Relaxed structures: Ir3Ga2Al

In Ir3Ga2Al, one Ga atom in 8 was replaced by Si, In or Sn. All runs used one cell of 24 atoms, in which the atoms and the lattice relaxed.

Ir3Ga2Al (P4/mmm), relaxed in BEEF-vdW (VASP):
{"group": "P4/mmm", "cell": {"a": 3.044, "c": 9.188}, "sites": [["Al", "1d", 0.5, 0.5, 0.5], ["Ga", "2h", 0.5, 0.5, 0.1679], ["Ir", "1a", 0, 0, 0], ["Ir", "2g", 0, 0, 0.337]]}

Ir3Ga2Al (P4/mmm), relaxed in r2SCAN+SOC (our DFT code):
{"group": "P4/mmm", "cell": {"a": 3.013, "c": 9.063}, "sites": [["Al", "1d", 0.5, 0.5, 0.5], ["Ga", "2h", 0.5, 0.5, 0.1678], ["Ir", "1a", 0, 0, 0], ["Ir", "2g", 0, 0, 0.3356]]}

Ir3Ga2Al (P4/mmm), relaxed in HSE06 (our DFT code):
{"group": "P4/mmm", "cell": {"a": 3.005, "c": 9.057}, "sites": [["Al", "1d", 0.5, 0.5, 0.5], ["Ga", "2h", 0.5, 0.5, 0.1678], ["Ir", "1a", 0, 0, 0], ["Ir", "2g", 0, 0, 0.3362]]}

Si substituting for Ga in Ir3Ga2Al (P4/mmm), 1 in 8, relaxed in r2SCAN (our DFT code):
{"group": "I4mm", "cell": {"a": 5.876, "c": 19.002}, "sites": [["Al", "2a", 0, 0, 0.5007], ["Al", "2a", 0, 0, 0.9992], ["Al", "4b", 0, 0.5, 0.4996], ["Ga", "2a", 0, 0, 0.1647], ["Ga", "2a", 0, 0, 0.6665], ["Ga", "2a", 0, 0, 0.8341], ["Ga", "4b", 0, 0.5, 0.1661], ["Ga", "4b", 0, 0.5, 0.3343], ["Ir", "8c", 0.2458, 0.2458, 0.2534], ["Ir", "8c", 0.2463, 0.2463, 0.4163], ["Ir", "8c", 0.25, 0.25, 0.5805], ["Si", "2a", 0, 0, 0.3338]]}

Si substituting for Ga in Ir3Ga2Al (P4/mmm), 1 in 8, relaxed in PBEsol (our DFT code):
{"group": "I4mm", "cell": {"a": 5.871, "c": 18.939}, "sites": [["Al", "2a", 0, 0, 0.5007], ["Al", "2a", 0, 0, 0.9993], ["Al", "4b", 0, 0.5, 0.4997], ["Ga", "2a", 0, 0, 0.165], ["Ga", "2a", 0, 0, 0.6666], ["Ga", "2a", 0, 0, 0.834], ["Ga", "4b", 0, 0.5, 0.1662], ["Ga", "4b", 0, 0.5, 0.3342], ["Ir", "8c", 0.2461, 0.2461, 0.253], ["Ir", "8c", 0.2464, 0.2464, 0.4164], ["Ir", "8c", 0.25, 0.25, 0.0808], ["Si", "2a", 0, 0, 0.3337]]}

Si substituting for Ga in Ir3Ga2Al (P4/mmm), 1 in 8, relaxed in BEEF-vdW (VASP):
{"group": "I4mm", "cell": {"a": 5.941, "c": 19.234}, "sites": [["Al", "2a", 0, 0, 0.5006], ["Al", "2a", 0, 0, 0.9989], ["Al", "4b", 0, 0.5, 0.4994], ["Ga", "2a", 0, 0, 0.1647], ["Ga", "2a", 0, 0, 0.6664], ["Ga", "2a", 0, 0, 0.8343], ["Ga", "4b", 0, 0.5, 0.166], ["Ga", "4b", 0, 0.5, 0.3346], ["Ir", "8c", 0.2457, 0.2457, 0.2536], ["Ir", "8c", 0.246, 0.246, 0.417], ["Ir", "8c", 0.2499, 0.2499, 0.0796], ["Si", "2a", 0, 0, 0.3338]]}

Si substituting for Ga in Ir3Ga2Al (P4/mmm), 1 in 8, relaxed in HSE06 (our DFT code):
{"group": "I4mm", "cell": {"a": 5.863, "c": 18.972}, "sites": [["Al", "2a", 0, 0, 0.5006], ["Al", "2a", 0, 0, 0.999], ["Al", "4b", 0, 0.5, 0.4995], ["Ga", "2a", 0, 0, 0.1646], ["Ga", "2a", 0, 0, 0.6663], ["Ga", "2a", 0, 0, 0.8343], ["Ga", "4b", 0, 0.5, 0.166], ["Ga", "4b", 0, 0.5, 0.3346], ["Ir", "8c", 0.2455, 0.2455, 0.2541], ["Ir", "8c", 0.2461, 0.2461, 0.4166], ["Ir", "8c", 0.25, 0.25, 0.0796], ["Si", "2a", 0, 0, 0.3338]]}

In substituting for Ga in Ir3Ga2Al (P4/mmm), 1 in 8, relaxed in r2SCAN (our DFT code):
{"group": "I4mm", "cell": {"a": 5.954, "c": 18.915}, "sites": [["Al", "2a", 0, 0, 0.0026], ["Al", "2a", 0, 0, 0.5004], ["Al", "4b", 0, 0.5, 0.0013], ["Ga", "2a", 0, 0, 0.1662], ["Ga", "2a", 0, 0, 0.6632], ["Ga", "2a", 0, 0, 0.8341], ["Ga", "4b", 0, 0.5, 0.165], ["Ga", "4b", 0, 0.5, 0.334], ["In", "2a", 0, 0, 0.3337], ["Ir", "8c", 0.2448, 0.2448, 0.7454], ["Ir", "8c", 0.2454, 0.2454, 0.9224], ["Ir", "8c", 0.2499, 0.2499, 0.0821]]}

In substituting for Ga in Ir3Ga2Al (P4/mmm), 1 in 8, relaxed in PBEsol (our DFT code):
{"group": "I4mm", "cell": {"a": 5.935, "c": 18.929}, "sites": [["Al", "2a", 0, 0, 0.0026], ["Al", "2a", 0, 0, 0.5003], ["Al", "4b", 0, 0.5, 0.0012], ["Ga", "2a", 0, 0, 0.1662], ["Ga", "2a", 0, 0, 0.6633], ["Ga", "2a", 0, 0, 0.834], ["Ga", "4b", 0, 0.5, 0.165], ["Ga", "4b", 0, 0.5, 0.3339], ["In", "2a", 0, 0, 0.3337], ["Ir", "8c", 0.2449, 0.2449, 0.7455], ["Ir", "8c", 0.2454, 0.2454, 0.9223], ["Ir", "8c", 0.2499, 0.2499, 0.0821]]}

In substituting for Ga in Ir3Ga2Al (P4/mmm), 1 in 8, relaxed in BEEF-vdW (VASP):
{"group": "I4mm", "cell": {"a": 6.007, "c": 19.261}, "sites": [["Al", "2a", 0, 0, 0.0027], ["Al", "2a", 0, 0, 0.5004], ["Al", "4b", 0, 0.5, 0.0013], ["Ga", "2a", 0, 0, 0.1661], ["Ga", "2a", 0, 0, 0.663], ["Ga", "2a", 0, 0, 0.8341], ["Ga", "4b", 0, 0.5, 0.1647], ["Ga", "4b", 0, 0.5, 0.334], ["In", "2a", 0, 0, 0.334], ["Ir", "8c", 0.245, 0.245, 0.7452], ["Ir", "8c", 0.2455, 0.2455, 0.9232], ["Ir", "8c", 0.2499, 0.2499, 0.0815]]}

In substituting for Ga in Ir3Ga2Al (P4/mmm), 1 in 8, relaxed in HSE06 (our DFT code):
{"group": "I4mm", "cell": {"a": 5.956, "c": 18.799}, "sites": [["Al", "2a", 0, 0, 0.0025], ["Al", "2a", 0, 0, 0.5005], ["Al", "4b", 0, 0.5, 0.0012], ["Ga", "2a", 0, 0, 0.166], ["Ga", "2a", 0, 0, 0.6632], ["Ga", "2a", 0, 0, 0.8341], ["Ga", "4b", 0, 0.5, 0.1649], ["Ga", "4b", 0, 0.5, 0.3341], ["In", "2a", 0, 0, 0.3338], ["Ir", "8c", 0.245, 0.245, 0.7453], ["Ir", "8c", 0.2455, 0.2455, 0.9228], ["Ir", "8c", 0.2499, 0.2499, 0.0818]]}

Sn substituting for Ga in Ir3Ga2Al (P4/mmm), 1 in 8, relaxed in r2SCAN (our DFT code):
{"group": "I4mm", "cell": {"a": 5.896, "c": 19.356}, "sites": [["Al", "2a", 0, 0, 0.0028], ["Al", "2a", 0, 0, 0.5016], ["Al", "4b", 0, 0.5, 0.0017], ["Ga", "2a", 0, 0, 0.1645], ["Ga", "2a", 0, 0, 0.6631], ["Ga", "2a", 0, 0, 0.834], ["Ga", "4b", 0, 0.5, 0.1645], ["Ga", "4b", 0, 0.5, 0.3341], ["Ir", "8c", 0.2468, 0.2468, 0.7455], ["Ir", "8c", 0.2472, 0.2472, 0.9225], ["Ir", "8c", 0.25, 0.25, 0.0819], ["Sn", "2a", 0, 0, 0.3338]]}

Sn substituting for Ga in Ir3Ga2Al (P4/mmm), 1 in 8, relaxed in PBEsol (our DFT code):
{"group": "I4mm", "cell": {"a": 5.886, "c": 19.322}, "sites": [["Al", "2a", 0, 0, 0.0028], ["Al", "2a", 0, 0, 0.5015], ["Al", "4b", 0, 0.5, 0.0016], ["Ga", "2a", 0, 0, 0.1647], ["Ga", "2a", 0, 0, 0.6632], ["Ga", "2a", 0, 0, 0.8339], ["Ga", "4b", 0, 0.5, 0.1646], ["Ga", "4b", 0, 0.5, 0.3339], ["Ir", "8c", 0.2466, 0.2466, 0.7456], ["Ir", "8c", 0.247, 0.247, 0.9224], ["Ir", "8c", 0.25, 0.25, 0.082], ["Sn", "2a", 0, 0, 0.3337]]}

Sn substituting for Ga in Ir3Ga2Al (P4/mmm), 1 in 8, relaxed in BEEF-vdW (VASP):
{"group": "I4mm", "cell": {"a": 5.964, "c": 19.6}, "sites": [["Al", "2a", 0, 0, 0.0028], ["Al", "2a", 0, 0, 0.5016], ["Al", "4b", 0, 0.5, 0.0017], ["Ga", "2a", 0, 0, 0.1645], ["Ga", "2a", 0, 0, 0.663], ["Ga", "2a", 0, 0, 0.8341], ["Ga", "4b", 0, 0.5, 0.1643], ["Ga", "4b", 0, 0.5, 0.334], ["Ir", "8c", 0.2468, 0.2468, 0.7455], ["Ir", "8c", 0.2472, 0.2472, 0.9233], ["Ir", "8c", 0.25, 0.25, 0.5813], ["Sn", "2a", 0, 0, 0.3339]]}

Sn substituting for Ga in Ir3Ga2Al (P4/mmm), 1 in 8, relaxed in r2SCAN+SOC (our DFT code):
{"group": "I4mm", "cell": {"a": 5.891, "c": 19.404}, "sites": [["Al", "2a", 0, 0, 0.0028], ["Al", "2a", 0, 0, 0.5016], ["Al", "4b", 0, 0.5, 0.0017], ["Ga", "2a", 0, 0, 0.1645], ["Ga", "2a", 0, 0, 0.6631], ["Ga", "2a", 0, 0, 0.8341], ["Ga", "4b", 0, 0.5, 0.1644], ["Ga", "4b", 0, 0.5, 0.3341], ["Ir", "8c", 0.2468, 0.2468, 0.7455], ["Ir", "8c", 0.2472, 0.2472, 0.9226], ["Ir", "8c", 0.25, 0.25, 0.0819], ["Sn", "2a", 0, 0, 0.3338]]}

Sn substituting for Ga in Ir3Ga2Al (P4/mmm), 1 in 8, relaxed in HSE06 (our DFT code):
{"group": "I4mm", "cell": {"a": 5.889, "c": 19.287}, "sites": [["Al", "2a", 0, 0, 0.0026], ["Al", "2a", 0, 0, 0.5018], ["Al", "4b", 0, 0.5, 0.0017], ["Ga", "2a", 0, 0, 0.1642], ["Ga", "2a", 0, 0, 0.6633], ["Ga", "2a", 0, 0, 0.8341], ["Ga", "4b", 0, 0.5, 0.1644], ["Ga", "4b", 0, 0.5, 0.3341], ["Ir", "8c", 0.2473, 0.2473, 0.7454], ["Ir", "8c", 0.2476, 0.2476, 0.923], ["Ir", "8c", 0.25, 0.25, 0.0816], ["Sn", "2a", 0, 0, 0.3339]]}
